Relaxed structures: Sc4O3Se2S

Films of Sc4O3Se2S with (100) faces were cut to different thicknesses. Each has the bulk's composition, and bare surfaces. Indices refer to the conventional cell of the ordered crystal (C2). The in-plane lattice was held at the bulk's, and all atoms relaxed.

The (100) surface of Sc4O3Se2S (C2), 4.4 Å film, relaxed in PBE:
10
Lattice="5.9782 0 0 0 6.4748 0 0 0 15.7513" pbc="T T F"
Se 0.913 1.47 6.038
O 2.002 4.763 6.968
Sc 2.924 2.711 7.102
Sc 0.15 5.49 7.323
S 4.17 0.635 7.876
O 4.777 3.872 7.876
Sc 0.15 2.254 8.429
Sc 2.924 5.033 8.65
O 2.002 2.982 8.784
Se 0.913 6.275 9.713

The (100) surface of Sc4O3Se2S (C2), 8.8 Å film, relaxed in PBE (doubtful: the cells may differ in a second way, such as a distortion that only some of them made, so their differences needn't come from the stated change):
20
Lattice="5.9782 0 0 0 6.4748 0 0 0 20.136" pbc="T T F"
Se 1.028 1.035 5.583
O 2.059 4.296 7.011
Sc 0.376 5.39 7.01
Sc 2.31 2.251 7.336
S 4.306 0.817 7.562
O 4.981 4.057 7.926
Sc 3.313 5.158 8.339
Sc 5.646 2.495 9.088
Se 1.149 0.043 9.209
O 1.733 2.937 9.319
O 4.723 2.204 10.817
Se 4.138 5.098 10.927
Sc 2.657 2.647 11.048
Sc 0.324 6.458 11.797
O 1.992 1.085 12.21
S 1.317 4.324 12.574
Sc 5.299 2.891 12.8
O 5.048 0.846 13.125
Sc 3.365 6.227 13.126
Se 4.017 4.107 14.553

The (100) surface of Sc4O3Se2S (C2), 13.2 Å film, relaxed in PBE (doubtful: the cells may differ in a second way, such as a distortion that only some of them made, so their differences needn't come from the stated change):
30
Lattice="5.9782 0 0 0 6.4748 0 0 0 24.5207" pbc="T T F"
Se 2.352 0.349 5.785
Sc 0.716 5.042 6.793
O 2.21 3.872 7.172
O 5.133 4.304 7.76
Sc 2.167 2.004 7.902
Sc 3.488 5.384 7.89
S 4.431 1.398 8.583
Se 1.149 6.197 9.042
O 1.45 2.725 9.723
Sc 5.574 3.471 9.75
Se 3.683 5.132 10.583
Sc 5.589 0.357 11.146
O 4.746 2.244 11.396
Sc 2.554 2.778 11.38
O 1.409 1.27 12.26
S 0.768 4.507 12.26
O 4.746 0.295 13.125
Sc 2.554 6.236 13.14
Sc 5.589 2.182 13.374
Se 3.683 3.882 13.938
Sc 5.574 5.543 14.77
O 1.45 6.289 14.798
Se 1.149 2.817 15.479
S 4.431 1.142 15.937
Sc 2.167 0.535 16.618
Sc 3.488 3.63 16.63
O 5.133 4.71 16.761
O 2.21 5.142 17.349
Sc 0.716 3.972 17.727
Se 2.352 2.19 18.736

The (100) surface of Sc4O3Se2S (C2), 17.5 Å film, relaxed in PBE (doubtful: the cells may differ in a second way, such as a distortion that only some of them made, so their differences needn't come from the stated change):
40
Lattice="5.9782 0 0 0 6.4748 0 0 0 28.9053" pbc="T T F"
Se 2.784 0.145 5.379
Sc 0.982 4.834 6.213
O 2.424 3.627 6.707
O 5.368 4.063 7.086
Sc 3.706 5.098 7.427
Sc 2.473 1.78 7.53
Se 1.245 5.995 8.481
S 4.553 1.263 8.667
Sc 5.91 3.453 9.071
O 1.575 2.377 9.218
Se 3.761 4.641 10.035
Sc 5.654 6.449 10.74
Sc 2.455 2.346 11.042
S 0.579 4.081 11.554
O 4.137 1.062 11.752
O 1.074 1.016 11.893
Sc 5.554 2.031 13.027
Sc 3.172 6.296 13.24
Se 3.47 3.653 13.445
O 4.883 0.334 14.158
O 1.894 6.078 14.747
Se 0.481 2.759 15.461
Sc 0.183 0.115 15.665
Sc 2.565 4.38 15.878
O 4.063 5.395 17.012
O 1.148 5.349 17.153
S 3.568 2.33 17.352
Sc 5.444 4.065 17.863
Sc 2.664 6.437 18.165
Se 0.772 1.77 18.87
O 4.565 4.035 19.687
Sc 2.921 2.958 19.835
S 1.564 5.148 20.239
Se 4.234 0.417 20.425
Sc 5.462 4.632 21.375
Sc 0.717 1.314 21.479
O 2.379 2.348 21.82
O 5.413 2.784 22.198
Sc 3.971 1.577 22.692
Se 5.773 6.266 23.526
